Relaxed structures: Sc6Cu4AlIn

In Sc6Cu4AlIn, every Cu atom was replaced by Pd, Ag or Au. Each began in the structure of Sc6Cu4AlIn, and the atoms and the lattice relaxed within its symmetry.

Sc6Cu4AlIn (I4/mmm), relaxed in vdW-DF3-opt2 (Quantum ESPRESSO):
{"group": "I4/mmm", "cell": {"a": 4.583, "c": 20.517}, "sites": [["Al", "2a", 0, 0, 0], ["Cu", "4e", 0, 0, 0.1713], ["Cu", "4e", 0, 0, 0.3285], ["In", "2b", 0, 0, 0.5], ["Sc", "4d", 0, 0.5, 0.25], ["Sc", "8g", 0, 0.5, 0.095]]}

Sc6Cu4AlIn (I4/mmm), relaxed in r2SCAN+rVV10 (our DFT code):
{"group": "I4/mmm", "cell": {"a": 4.607, "c": 20.458}, "sites": [["Al", "2a", 0, 0, 0], ["Cu", "4e", 0, 0, 0.1706], ["Cu", "4e", 0, 0, 0.3291], ["In", "2b", 0, 0, 0.5], ["Sc", "4d", 0, 0.5, 0.25], ["Sc", "8g", 0, 0.5, 0.0949]]}

Sc6Cu4AlIn (I4/mmm), relaxed in HISS (our DFT code):
{"group": "I4/mmm", "cell": {"a": 4.678, "c": 20.365}, "sites": [["Al", "2a", 0, 0, 0], ["Cu", "4e", 0, 0, 0.1684], ["Cu", "4e", 0, 0, 0.3311], ["In", "2b", 0, 0, 0.5], ["Sc", "4d", 0, 0.5, 0.25], ["Sc", "8g", 0, 0.5, 0.0935]]}

Sc6Cu4AlIn (I4/mmm), relaxed in AM05 (SIESTA):
{"group": "I4/mmm", "cell": {"a": 4.555, "c": 20.543}, "sites": [["Al", "2a", 0, 0, 0], ["Cu", "4e", 0, 0, 0.1724], ["Cu", "4e", 0, 0, 0.3276], ["In", "2b", 0, 0, 0.5], ["Sc", "4d", 0, 0.5, 0.25], ["Sc", "8g", 0, 0.5, 0.0956]]}

Sc6Pd4AlIn (I4/mmm), relaxed in PBEsol (our DFT code):
{"group": "I4/mmm", "cell": {"a": 4.633, "c": 20.637}, "sites": [["Al", "2a", 0, 0, 0], ["In", "2b", 0, 0, 0.5], ["Pd", "4e", 0, 0, 0.1686], ["Pd", "4e", 0, 0, 0.3298], ["Sc", "4d", 0, 0.5, 0.25], ["Sc", "8g", 0, 0.5, 0.0928]]}

Sc6Pd4AlIn (I4/mmm), relaxed in r2SCAN+rVV10 (our DFT code):
{"group": "I4/mmm", "cell": {"a": 4.657, "c": 20.746}, "sites": [["Al", "2a", 0, 0, 0], ["In", "2b", 0, 0, 0.5], ["Pd", "4e", 0, 0, 0.168], ["Pd", "4e", 0, 0, 0.3298], ["Sc", "4d", 0, 0.5, 0.25], ["Sc", "8g", 0, 0.5, 0.0929]]}

Sc6Ag4AlIn (I4/mmm), relaxed in PBEsol (our DFT code):
{"group": "I4/mmm", "cell": {"a": 4.784, "c": 20.669}, "sites": [["Ag", "4e", 0, 0, 0.1658], ["Ag", "4e", 0, 0, 0.3332], ["Al", "2a", 0, 0, 0], ["In", "2b", 0, 0, 0.5], ["Sc", "4d", 0, 0.5, 0.25], ["Sc", "8g", 0, 0.5, 0.0867]]}

Sc6Ag4AlIn (I4/mmm), relaxed in r2SCAN+rVV10 (our DFT code):
{"group": "I4/mmm", "cell": {"a": 4.824, "c": 20.672}, "sites": [["Ag", "4e", 0, 0, 0.1654], ["Ag", "4e", 0, 0, 0.3333], ["Al", "2a", 0, 0, 0], ["In", "2b", 0, 0, 0.5], ["Sc", "4d", 0, 0.5, 0.25], ["Sc", "8g", 0, 0.5, 0.0868]]}

Sc6Au4AlIn (I4/mmm), relaxed in PBEsol (our DFT code):
{"group": "I4/mmm", "cell": {"a": 4.776, "c": 20.435}, "sites": [["Al", "2a", 0, 0, 0], ["Au", "4e", 0, 0, 0.1637], ["Au", "4e", 0, 0, 0.3336], ["In", "2b", 0, 0, 0.5], ["Sc", "4d", 0, 0.5, 0.25], ["Sc", "8g", 0, 0.5, 0.0883]]}

Sc6Au4AlIn (I4/mmm), relaxed in vdW-DF3-opt2 (Quantum ESPRESSO):
{"group": "I4/mmm", "cell": {"a": 4.793, "c": 20.568}, "sites": [["Al", "2a", 0, 0, 0], ["Au", "4e", 0, 0, 0.1643], ["Au", "4e", 0, 0, 0.3332], ["In", "2b", 0, 0, 0.5], ["Sc", "4d", 0, 0.5, 0.25], ["Sc", "8g", 0, 0.5, 0.0882]]}

Sc6Au4AlIn (I4/mmm), relaxed in r2SCAN+rVV10 (our DFT code):
{"group": "I4/mmm", "cell": {"a": 4.802, "c": 20.505}, "sites": [["Al", "2a", 0, 0, 0], ["Au", "4e", 0, 0, 0.1632], ["Au", "4e", 0, 0, 0.3331], ["In", "2b", 0, 0, 0.5], ["Sc", "4d", 0, 0.5, 0.25], ["Sc", "8g", 0, 0.5, 0.0883]]}

Sc6Au4AlIn (I4/mmm), relaxed in HISS (our DFT code):
{"group": "I4/mmm", "cell": {"a": 4.836, "c": 20.535}, "sites": [["Al", "2a", 0, 0, 0], ["Au", "4e", 0, 0, 0.1619], ["Au", "4e", 0, 0, 0.3352], ["In", "2b", 0, 0, 0.5], ["Sc", "4d", 0, 0.5, 0.25], ["Sc", "8g", 0, 0.5, 0.0878]]}

Sc6Au4AlIn (I4/mmm), relaxed in HSE06 (our DFT code):
{"group": "I4/mmm", "cell": {"a": 4.837, "c": 20.573}, "sites": [["Al", "2a", 0, 0, 0], ["Au", "4e", 0, 0, 0.1625], ["Au", "4e", 0, 0, 0.3346], ["In", "2b", 0, 0, 0.5], ["Sc", "4d", 0, 0.5, 0.25], ["Sc", "8g", 0, 0.5, 0.088]]}

Sc6Au4AlIn (I4/mmm), relaxed in AM05 (SIESTA):
{"group": "I4/mmm", "cell": {"a": 4.752, "c": 20.537}, "sites": [["Al", "2a", 0, 0, 0], ["Au", "4e", 0, 0, 0.1661], ["Au", "4e", 0, 0, 0.3326], ["In", "2b", 0, 0, 0.5], ["Sc", "4d", 0, 0.5, 0.25], ["Sc", "8g", 0, 0.5, 0.0889]]}

Sc6Ag4AlIn (I4/mmm), held on the lattice of Sc6Cu4AlIn, relaxed in r2SCAN (our DFT code):
{"group": "I4/mmm", "cell": {"a": 4.632, "c": 20.449}, "sites": [["Ag", "4e", 0, 0, 0.1656], ["Ag", "4e", 0, 0, 0.3335], ["Al", "2a", 0, 0, 0], ["In", "2b", 0, 0, 0.5], ["Sc", "4d", 0, 0.5, 0.25], ["Sc", "8g", 0, 0.5, 0.0861]]}

Sc6Ag4AlIn (I4/mmm), held on the lattice of Sc6Cu4AlIn, relaxed in PBEsol (our DFT code):
{"group": "I4/mmm", "cell": {"a": 4.581, "c": 20.375}, "sites": [["Ag", "4e", 0, 0, 0.1659], ["Ag", "4e", 0, 0, 0.3334], ["Al", "2a", 0, 0, 0], ["In", "2b", 0, 0, 0.5], ["Sc", "4d", 0, 0.5, 0.25], ["Sc", "8g", 0, 0.5, 0.0862]]}

Sc6Ag4AlIn (I4/mmm), held on the lattice of Sc6Cu4AlIn, relaxed in r2SCAN+rVV10 (our DFT code):
{"group": "I4/mmm", "cell": {"a": 4.616, "c": 20.379}, "sites": [["Ag", "4e", 0, 0, 0.1657], ["Ag", "4e", 0, 0, 0.3335], ["Al", "2a", 0, 0, 0], ["In", "2b", 0, 0, 0.5], ["Sc", "4d", 0, 0.5, 0.25], ["Sc", "8g", 0, 0.5, 0.0862]]}
